Relaxed structures: MgTe

Hydrostatic pressure was applied to MgTe. The atoms and the lattice relaxed at each pressure.

MgTe (F-43m), relaxed in HSE06 (VASP):
{"group": "F-43m", "cell": {"a": 6.458}, "sites": [["Mg", "4a", 0, 0, 0], ["Te", "4d", 0.25, 0.25, 0.75]]}

MgTe (F-43m), relaxed in BLYP (VASP):
{"group": "F-43m", "cell": {"a": 6.591}, "sites": [["Mg", "4a", 0, 0, 0], ["Te", "4c", 0.25, 0.25, 0.25]]}

MgTe (F-43m), at 1.5 GPa, relaxed in HSE06 (VASP):
{"group": "F-43m", "cell": {"a": 6.379}, "sites": [["Mg", "4a", 0, 0, 0], ["Te", "4c", 0.25, 0.25, 0.25]]}

MgTe (F-43m), at 1.5 GPa, relaxed in PBEsol (Quantum ESPRESSO):
{"group": "F-43m", "cell": {"a": 6.357}, "sites": [["Mg", "4a", 0, 0, 0], ["Te", "4c", 0.25, 0.25, 0.25]]}

MgTe (F-43m), at 1.5 GPa, relaxed in r2SCAN (VASP):
{"group": "F-43m", "cell": {"a": 6.382}, "sites": [["Mg", "4a", 0, 0, 0], ["Te", "4c", 0.25, 0.25, 0.25]]}

MgTe (F-43m), at 1.5 GPa, relaxed in BLYP (VASP):
{"group": "F-43m", "cell": {"a": 6.496}, "sites": [["Mg", "4a", 0, 0, 0], ["Te", "4d", 0.25, 0.25, 0.75]]}

MgTe (F-43m), at 3 GPa, relaxed in HSE06 (VASP):
{"group": "F-43m", "cell": {"a": 6.31}, "sites": [["Mg", "4a", 0, 0, 0], ["Te", "4c", 0.25, 0.25, 0.25]]}

MgTe (F-43m), at 3 GPa, relaxed in PBEsol (Quantum ESPRESSO):
{"group": "F-43m", "cell": {"a": 6.288}, "sites": [["Mg", "4a", 0, 0, 0], ["Te", "4d", 0.25, 0.25, 0.75]]}

MgTe (F-43m), at 3 GPa, relaxed in r2SCAN (VASP):
{"group": "F-43m", "cell": {"a": 6.314}, "sites": [["Mg", "4a", 0, 0, 0], ["Te", "4c", 0.25, 0.25, 0.25]]}

MgTe (F-43m), at 3 GPa, relaxed in BLYP (VASP):
{"group": "F-43m", "cell": {"a": 6.416}, "sites": [["Mg", "4a", 0, 0, 0], ["Te", "4c", 0.25, 0.25, 0.25]]}

MgTe (F-43m), at 4.5 GPa, relaxed in HSE06 (VASP):
{"group": "F-43m", "cell": {"a": 6.25}, "sites": [["Mg", "4a", 0, 0, 0], ["Te", "4c", 0.25, 0.25, 0.25]]}

MgTe (F-43m), at 4.5 GPa, relaxed in PBEsol (Quantum ESPRESSO):
{"group": "F-43m", "cell": {"a": 6.226}, "sites": [["Mg", "4a", 0, 0, 0], ["Te", "4c", 0.25, 0.25, 0.25]]}

MgTe (F-43m), at 4.5 GPa, relaxed in r2SCAN (VASP):
{"group": "F-43m", "cell": {"a": 6.255}, "sites": [["Mg", "4a", 0, 0, 0], ["Te", "4c", 0.25, 0.25, 0.25]]}

MgTe (F-43m), at 4.5 GPa, relaxed in BLYP (VASP):
{"group": "F-43m", "cell": {"a": 6.347}, "sites": [["Mg", "4a", 0, 0, 0], ["Te", "4d", 0.25, 0.25, 0.75]]}
